Relaxed structures: MoNi2Zn

Films of MoNi2Zn with (110) faces were cut to different thicknesses. Each has the bulk's composition, and bare surfaces. The in-plane lattice was held at the bulk's, and all atoms relaxed.

MoNi2Zn (P4/mmm), relaxed in r2SCAN+rVV10:
{"group": "P4/mmm", "cell": {"a": 2.624, "c": 7.035}, "sites": [["Mo", "1a", 0, 0, 0], ["Ni", "2h", 0.5, 0.5, 0.2634], ["Zn", "1b", 0, 0, 0.5]]}

The (110) surface of MoNi2Zn (P4/mmm), 5.6 Å film, relaxed in r2SCAN:
12
Lattice="7.0662 0 0 0 3.7205 0 0 0 16.7068" pbc="T T F"
Zn 3.533 1.86 6.371
Ni 1.844 0 6.596
Ni 5.222 0 6.596
Mo 0 1.86 6.582
Mo 0 0 8.353
Zn 3.533 0 8.353
Ni 1.822 1.86 8.353
Ni 5.244 1.86 8.353
Ni 1.844 0 10.11
Ni 5.222 0 10.11
Mo 0 1.86 10.125
Zn 3.533 1.86 10.336

The (110) surface of MoNi2Zn (P4/mmm), 5.6 Å film, relaxed in PBEsol:
12
Lattice="7.0435 0 0 0 3.7068 0 0 0 16.7068" pbc="T T F"
Zn 3.522 1.853 6.37
Ni 1.832 0 6.6
Ni 5.212 0 6.6
Mo 0 1.853 6.589
Mo 0 0 8.353
Zn 3.522 0 8.353
Ni 1.811 1.853 8.353
Ni 5.232 1.853 8.353
Ni 1.832 0 10.107
Ni 5.212 0 10.107
Mo 0 1.853 10.118
Zn 3.522 1.853 10.336

The (110) surface of MoNi2Zn (P4/mmm), 5.6 Å film, relaxed in r2SCAN+rVV10:
12
Lattice="7.0351 0 0 0 3.7103 0 0 0 16.7068" pbc="T T F"
Zn 3.518 1.855 6.37
Ni 1.838 0 6.597
Ni 5.197 0 6.597
Mo 0 1.855 6.577
Mo 0 0 8.353
Zn 3.518 0 8.353
Ni 1.819 1.855 8.353
Ni 5.216 1.855 8.353
Ni 1.838 0 10.11
Ni 5.197 0 10.11
Mo 0 1.855 10.129
Zn 3.518 1.855 10.336

The (110) surface of MoNi2Zn (P4/mmm), 7.4 Å film, relaxed in r2SCAN:
16
Lattice="7.0662 0 0 0 3.7205 0 0 0 18.5603" pbc="T T F"
Zn 3.533 1.86 6.357
Ni 1.883 0 6.607
Ni 5.183 0 6.607
Mo 0 1.86 6.578
Mo 0 0 8.271
Ni 1.847 1.86 8.348
Ni 5.219 1.86 8.348
Zn 3.533 0 8.365
Ni 1.847 0 10.212
Ni 5.219 0 10.212
Zn 3.533 1.86 10.195
Mo 0 1.86 10.29
Mo 0 0 11.982
Ni 1.883 1.86 11.953
Ni 5.183 1.86 11.953
Zn 3.533 0 12.203

The (110) surface of MoNi2Zn (P4/mmm), 7.4 Å film, relaxed in PBEsol:
16
Lattice="7.0435 0 0 0 3.7068 0 0 0 18.5603" pbc="T T F"
Zn 3.522 1.853 6.364
Ni 1.864 0 6.614
Ni 5.179 0 6.614
Mo 0 1.853 6.586
Mo 0 0 8.283
Zn 3.522 0 8.366
Ni 1.831 1.853 8.352
Ni 5.213 1.853 8.352
Ni 1.831 0 10.209
Ni 5.213 0 10.209
Zn 3.522 1.853 10.194
Mo 0 1.853 10.277
Ni 1.864 1.853 11.946
Ni 5.179 1.853 11.946
Mo 0 0 11.974
Zn 3.522 0 12.196

The (110) surface of MoNi2Zn (P4/mmm), 7.4 Å film, relaxed in r2SCAN+rVV10:
16
Lattice="7.0351 0 0 0 3.7103 0 0 0 18.5603" pbc="T T F"
Zn 3.518 1.855 6.36
Ni 1.875 0 6.609
Ni 5.16 0 6.609
Mo 0 1.855 6.576
Mo 0 0 8.276
Zn 3.518 0 8.367
Ni 1.842 1.855 8.35
Ni 5.193 1.855 8.35
Ni 1.842 0 10.21
Ni 5.193 0 10.21
Zn 3.518 1.855 10.193
Mo 0 1.855 10.285
Mo 0 0 11.984
Ni 1.875 1.855 11.951
Ni 5.16 1.855 11.951
Zn 3.518 0 12.2

The (110) surface of MoNi2Zn (P4/mmm), 9.3 Å film, relaxed in r2SCAN:
20
Lattice="7.0662 0 0 0 3.7205 0 0 0 20.4137" pbc="T T F"
Zn 3.533 1.86 6.341
Ni 1.879 0 6.602
Ni 5.187 0 6.602
Mo 0 1.86 6.568
Mo 0 0 8.279
Zn 3.533 0 8.363
Ni 1.831 1.86 8.354
Ni 5.236 1.86 8.354
Ni 1.828 0 10.207
Ni 5.238 0 10.207
Mo 0 1.86 10.207
Zn 3.533 1.86 10.207
Mo 0 0 12.134
Zn 3.533 0 12.05
Ni 1.831 1.86 12.059
Ni 5.236 1.86 12.059
Ni 1.879 0 13.812
Ni 5.187 0 13.812
Mo 0 1.86 13.846
Zn 3.533 1.86 14.073

The (110) surface of MoNi2Zn (P4/mmm), 9.3 Å film, relaxed in PBEsol:
20
Lattice="7.0435 0 0 0 3.7068 0 0 0 20.4137" pbc="T T F"
Zn 3.522 1.853 6.349
Ni 1.863 0 6.612
Ni 5.18 0 6.612
Mo 0 1.853 6.583
Mo 0 0 8.292
Zn 3.522 0 8.367
Ni 1.816 1.853 8.361
Ni 5.227 1.853 8.361
Ni 1.817 0 10.207
Ni 5.227 0 10.207
Mo 0 1.853 10.207
Zn 3.522 1.853 10.207
Zn 3.522 0 12.047
Mo 0 0 12.121
Ni 1.816 1.853 12.053
Ni 5.227 1.853 12.053
Ni 1.863 0 13.802
Ni 5.18 0 13.802
Mo 0 1.853 13.831
Zn 3.522 1.853 14.064

The (110) surface of MoNi2Zn (P4/mmm), 9.3 Å film, relaxed in r2SCAN+rVV10:
20
Lattice="7.0351 0 0 0 3.7103 0 0 0 20.4137" pbc="T T F"
Zn 3.518 1.855 6.345
Ni 1.872 0 6.606
Ni 5.163 0 6.606
Mo 0 1.855 6.569
Mo 0 0 8.286
Zn 3.518 0 8.367
Ni 1.828 1.855 8.358
Ni 5.207 1.855 8.358
Ni 1.824 0 10.207
Ni 5.211 0 10.207
Mo 0 1.855 10.207
Zn 3.518 1.855 10.207
Zn 3.518 0 12.047
Mo 0 0 12.127
Ni 1.828 1.855 12.055
Ni 5.207 1.855 12.055
Ni 1.872 0 13.808
Ni 5.163 0 13.808
Mo 0 1.855 13.845
Zn 3.518 1.855 14.069

The (110) surface of MoNi2Zn (P4/mmm), 11.1 Å film, relaxed in r2SCAN:
24
Lattice="7.0662 0 0 0 3.7205 0 0 0 22.2671" pbc="T T F"
Zn 3.533 1.86 6.336
Ni 1.893 0 6.602
Ni 5.173 0 6.602
Mo 0 1.86 6.571
Mo 0 0 8.26
Ni 1.846 1.86 8.346
Ni 5.221 1.86 8.346
Zn 3.533 0 8.362
Ni 1.844 0 10.204
Ni 5.222 0 10.204
Mo 0 1.86 10.221
Zn 3.533 1.86 10.207
Mo 0 0 12.046
Zn 3.533 0 12.061
Ni 1.844 1.86 12.063
Ni 5.222 1.86 12.063
Ni 1.846 0 13.921
Ni 5.221 0 13.921
Zn 3.533 1.86 13.905
Mo 0 1.86 14.007
Mo 0 0 15.696
Ni 1.893 1.86 15.665
Ni 5.173 1.86 15.665
Zn 3.533 0 15.931

The (110) surface of MoNi2Zn (P4/mmm), 11.1 Å film, relaxed in PBEsol:
24
Lattice="7.0435 0 0 0 3.7068 0 0 0 22.2671" pbc="T T F"
Zn 3.522 1.853 6.349
Ni 1.873 0 6.616
Ni 5.17 0 6.616
Mo 0 1.853 6.587
Mo 0 0 8.281
Zn 3.522 0 8.369
Ni 1.829 1.853 8.357
Ni 5.215 1.853 8.357
Ni 1.83 0 10.208
Ni 5.214 0 10.208
Mo 0 1.853 10.219
Zn 3.522 1.853 10.208
Mo 0 0 12.048
Zn 3.522 0 12.059
Ni 1.83 1.853 12.059
Ni 5.214 1.853 12.059
Ni 1.829 0 13.91
Ni 5.215 0 13.91
Zn 3.522 1.853 13.898
Mo 0 1.853 13.986
Mo 0 0 15.68
Ni 1.873 1.853 15.651
Ni 5.17 1.853 15.651
Zn 3.522 0 15.918

The (110) surface of MoNi2Zn (P4/mmm), 11.1 Å film, relaxed in r2SCAN+rVV10:
24
Lattice="7.0351 0 0 0 3.7103 0 0 0 22.2671" pbc="T T F"
Zn 3.518 1.855 6.343
Ni 1.885 0 6.609
Ni 5.15 0 6.609
Mo 0 1.855 6.574
Mo 0 0 8.271
Zn 3.518 0 8.368
Ni 1.841 1.855 8.353
Ni 5.194 1.855 8.353
Ni 1.84 0 10.206
Ni 5.195 0 10.206
Mo 0 1.855 10.221
Zn 3.518 1.855 10.209
Mo 0 0 12.046
Zn 3.518 0 12.058
Ni 1.84 1.855 12.061
Ni 5.195 1.855 12.061
Ni 1.841 0 13.914
Ni 5.194 0 13.914
Zn 3.518 1.855 13.899
Mo 0 1.855 13.997
Mo 0 0 15.693
Ni 1.885 1.855 15.658
Ni 5.15 1.855 15.658
Zn 3.518 0 15.924
